Crystal record: NiCd6 (R-3m)

NiCd6 was derived from PdAg6 (R-3m) by replacing Pd by Ni, then replacing Ag by Cd.

How was it computed?
r2SCAN: meta-GGA DFT (VASP), gave the structure
PBEsol: plane-wave DFT (VASP), relaxed for itself
PET-OMat-S: machine-learned potential, relaxed for itself

Computing times, on virtual CPUs of a shared Intel Xeon server
Method | k-points | One run
r2SCAN (VASP) | 10×10×10 | not given
PBEsol (VASP) | 10×10×10 | not given
SCAN+rVV10 (VASP) | 10×10×10 | not given
PET-OMat-S | n/a | under 1 s on 1 CPU
PBEsol+DMFT (w2dynamics) | 8×8×8 | 10 min on 8 CPUs
One run is the wall time to compute the 7-atom cell from scratch, at fixed geometry with those k-points, plus any analysis of its bands, orbitals and charges, which differs between methods. DMFT's k-points and times are for primitive cells, which can have fewer atoms, and one run covers its bands and all the iterations of its loop.

A machine-learned potential finds that this structure, once disturbed, distorts and gains at least 97 meV per atom. The properties listed below are for a state with no moment on Ni. The density of states is a broadened average over interpolated bands, and can be 20% or more from the value at the Fermi level itself.

What does the calculation predict?
Formation energy (eV/atom): r2SCAN gives 0.105, PBEsol gives 0.086, PET-OMat-S gives 0.092
Volume per atom (Å³): r2SCAN gives 19.31, PBEsol gives 18.75, PET-OMat-S gives 20.01
Density of states at E_F (states/eV per atom): r2SCAN gives 0.26, PBEsol gives 0.27

It has no band gap in r2SCAN, and the states at the Fermi level are mainly Ni d and Cd p. Dynamical mean-field theory (PBEsol+DMFT in w2dynamics; U = 8.5 eV and J = 0.93 eV on Ni d) describes the paramagnet at 600 K. Such results depend on U and J. The paramagnet is a Fermi liquid. It has a mass enhancement of 1.1 and no large unscreened d moment.

What is known of its stability?
At 0 K, PET-OMat-S finds almost no stiffness against one strain. In r2SCAN it is unstable against its elements.

Where are the atoms?
The crystal is trigonal (R-3m). Its primitive cell in extended XYZ format, in Å:
7
Lattice="-4.7478 0 0 2.3739 -4.1117 0 2.3739 1.3706 6.9243" pbc="T T T"
Ni 0 0 0
Cd 0 0 2.754
Cd 0 -2.741 4.17
Cd 0 0 6.053
Cd 0 -2.741 0.871
Cd -2.374 -1.371 1.96
Cd 2.374 -1.371 4.964